Cubic K4ICl3 from first principles

This crystal was derived from KCl (Fm-3m) by replacing 25% of the Cl by I in an ordered pattern.

How was it computed?
PBEsol: plane-wave DFT (VASP), gave the structure
PBE0@PBE: hybrid DFT (GPAW), at the PBEsol geometry
PET-OMAD-S: machine-learned potential, relaxed for itself

Computing times, on virtual CPUs of a shared server
Method | k-points | One run
PBEsol (VASP) | 4×4×4 | not given
r2SCAN+D4 (VASP) | 4×4×4 | not given
PBE0@PBE (GPAW) | 2×2×2 | 36 s on 2 CPUs
PET-OMAD-S | n/a | under 1 s on 1 CPU
One run is the wall time to compute the 8-atom cell from scratch, at fixed geometry with those k-points, plus any analysis of its bands, orbitals and charges, which differs between methods.

Spin-orbit coupling is left out of the properties listed below, though the crystal holds I. The formation energy's elemental references include the I2 molecule. The thermal expansion is from quasi-harmonic theory to first order, for the perfect crystal. Against 85 measured crystals, PBEsol's mean coefficient was typically 8% off in insulators and 12% in metals, mostly too low, and one time in ten a quarter off or more. The phonons were computed in supercells, with k-meshes of their own. The learned potential's expansion is only a rough guide: typically 10% off PBEsol's, and at times a third or more.

Where are the atoms?
The crystal is cubic (Pm-3m). Its primitive cell in fractional coordinates:
a, b, c = 6.501, 6.501, 6.501 Å; α, β, γ = 90°, 90°, 90°
I 0.5 0.5 0.5
Cl 0.5 0 0
Cl 0 0.5 0
Cl 0 0 0.5
K 0 0 0
K 0 0.5 0.5
K 0.5 0 0.5
K 0.5 0.5 0

What is known of its stability?
At 0 K, PBEsol finds no imaginary vibration at the zone centre. Its PBEsol energy of mixing from KCl and KI in the Fm-3m structure is +45 meV/atom.

What does the calculation predict?
Method | Band gap (eV) | Formation energy (eV/atom) | Volume per atom (Å³) | Mean linear thermal expansion coefficient at 300 K (10⁻⁶/K)
PBEsol | 4.52 | −1.848 | 34.34 | 47.0
PBE0@PBE | 6.50 | n/a | n/a | n/a
PET-OMAD-S | n/a | −1.844 | 34.25 | 48.1

In PBEsol the gap is direct in this ordered cell; the valence edge is mainly I p and Cl p.